Cubic KLiO from first principles

This crystal was modelled from Li2O (Fm-3m) by replacing 50% of the Li by Ag in an ordered pattern, then replacing Ag by K.

Our DFT code relaxed the cell in r2SCAN, with our DFT code's soft PAW datasets, plane waves to 500 eV, Gaussian smearing of 0.02 eV. That geometry also served for RPA@r2SCAN (VASP). A copy was also relaxed with the hybrid HSE06 (VASP) and PBEsol (VASP).

Computing times, on virtual CPUs of a shared AMD EPYC server
Method | k-points | One run
r2SCAN (our DFT code) | 10×10×10 | 23 s on 1 CPU
PBEsol (VASP) | 10×10×10 | not given
rSCAN (GPAW) | 10×10×10 | not given
HISS (our DFT code) | 4×4×4 | 15 s on 1 CPU
HSE06 (VASP) | 4×4×4 | not given
RPA@r2SCAN (VASP) | n/a | not given
HSE06+BSE (VASP) | 11×11×11 | not given
One run is the wall time to compute the 3-atom cell from scratch, at fixed geometry with those k-points, plus any analysis of its bands, orbitals and charges, which differs between methods. Semilocal runs correct the energies, forces and stresses of HISS (our DFT code) and HSE06 (VASP) for a coarse k-mesh, and a single run's time leaves them out. The time of a method with +BSE in its name includes its semilocal bands and screening, but not the run whose gap it borrows. The RPA's time for a cell covers about twenty starts of its program, on the primitive cell and several k-meshes, which count as one run.

A machine-learned potential finds that this structure, once disturbed, distorts and gains at least 323 meV per atom. The RPA's numerical error is about 5 meV per atom in a crystal with a clear gap and 15 in one without, or at times three times that, so it doesn't resolve smaller differences. The HSE06 k-mesh is coarse, which can put its gap about 0.1 eV off.

The crystal is cubic (F-43m). Its primitive cell in extended XYZ format, in Å:
3
Lattice="0 2.8996 2.8996 -2.8996 2.8996 0 -2.8996 0 2.8996" pbc="T T T"
Li -4.349 4.349 4.349
K -1.45 1.45 1.45
O 0 0 0

Property | r2SCAN | HSE06 | PBEsol | RPA@r2SCAN
Band gap (eV) | 2.86 | 3.78 | 2.40 | n/a
Formation energy (eV/atom) | −1.146 | −1.024 | −1.102 | −1.197
Volume per atom (Å³) | 16.25 | 16.24 | 16.04 | n/a
Mean static permittivity | n/a | n/a | 16.9 | n/a
Harmonic-mean electron mass (m_e) | 0.472 | 0.469 | 0.448 | n/a
Mean electronic permittivity | n/a | n/a | 3.27 | n/a

In r2SCAN the gap is indirect; the valence edge is mainly O p; the conduction edge is mainly K s and Li s. Excitons were added by the Bethe-Salpeter equation (HSE06+BSE, in VASP), on r2SCAN bands moved rigidly to the gap of HSE06. In tests, such excitons' binding energies lay 10 to 90% above those of published calculations. The ions are held still. In a polar crystal their screening weakens the real binding, at times severalfold if it is well under 1 eV. The equation's k-mesh and limited bands can put its refractive index 5% off, or 10% near the absorption edge. HSE06's gap is often 1 to 3 eV too narrow in a wide-gap crystal, and about 1 eV in a thin film, which puts the excitons too low by as much, and an index up to 15% too high. In HSE06+BSE, the lowest direct exciton's binding energy is 0.83 eV, the lowest bright exciton's energy is 3.22 eV and the mean refractive index at 589 nm is 2.03. The binding energy counts from the smallest direct gap, and that exciton is bright.

At 0 K, r2SCAN finds no imaginary vibration at the zone centre, though PBEsol finds it unstable against strain.